Monoclinic InAl5Te3Se3 from first principles

This crystal was built from InGa5Te3Se3 (Cm; itself made from GaTe by substitution) by replacing Ga by Al.

How was it computed?
The geometry is from r2SCAN+D3(BJ) (VASP, 450 eV cutoff) under symmetry constraints. Single-point runs followed with the hybrid HSE06+D3(BJ) (VASP).

Computing times, on virtual CPUs of a shared Intel Xeon server
Method | k-points | One run
r2SCAN+D3(BJ) (VASP) | 6×6×2 | not given
r2SCAN+D3(BJ) (GPAW) | 6×6×2 | 22 min on 8 CPUs
MS1 (VASP) | 6×6×2 | not given
M08-SO (VASP) | 3×3×1 | not given
HSE06+D3(BJ) (VASP) | 3×3×1 | not given
One run is the wall time to compute the 12-atom cell from scratch, at fixed geometry with those k-points, plus any analysis of its bands, orbitals and charges, which differs between methods.

Spin-orbit coupling is left out of the properties listed below, though the crystal holds Te.

What does the calculation predict?
Property | Method and value
Band gap (eV) | r2SCAN+D3(BJ) gives 1.93, HSE06+D3(BJ) gives 2.29
Formation energy (eV/atom) | r2SCAN+D3(BJ) gives −0.584
Volume per atom (Å³) | r2SCAN+D3(BJ) gives 29.21
Harmonic-mean hole mass (m_e) | r2SCAN+D3(BJ) gives 0.79

In r2SCAN+D3(BJ) the gap is indirect; the valence edge is mainly Se p and Te p. M08-SO typically makes a semiconductor's gap 1.7 eV too wide. The hybrid M08-SO in the program VASP disagrees on the band gap, giving 4.17 eV. The machine-learned potential PET-OMAD-S+D3(BJ) disagrees on the volume per atom, giving 26.34 Å³.

What is known of its stability?
At 0 K, the machine-learned potential PET-OMAD-S+D3(BJ) finds no imaginary vibration in a supercell of 24 atoms.

Where are the atoms?
data_InAl5Te3Se3
_symmetry_space_group_name_H-M 'Cm'
_symmetry_Int_Tables_number 8
_cell_length_a 17.47
_cell_length_b 3.96
_cell_length_c 10.577
_cell_angle_alpha 90
_cell_angle_beta 106.7
_cell_angle_gamma 90
loop_
_atom_site_label
_atom_site_fract_x
_atom_site_fract_y
_atom_site_fract_z
Al1 0.1392 0 0.4141
Al2 0.8589 0 0.5828
Al3 0.2502 0 0.305
Al4 0.7465 0 0.6911
Al5 0.5809 0 0.0988
Se1 0.1614 0 0.0754
Se2 0.5561 0 0.3146
Se3 0.4434 0 0.6652
In1 0.4397 0 0.9181
Te1 0.8294 0 0.9434
Te2 0.1414 0 0.6641
Te3 0.8529 0 0.3275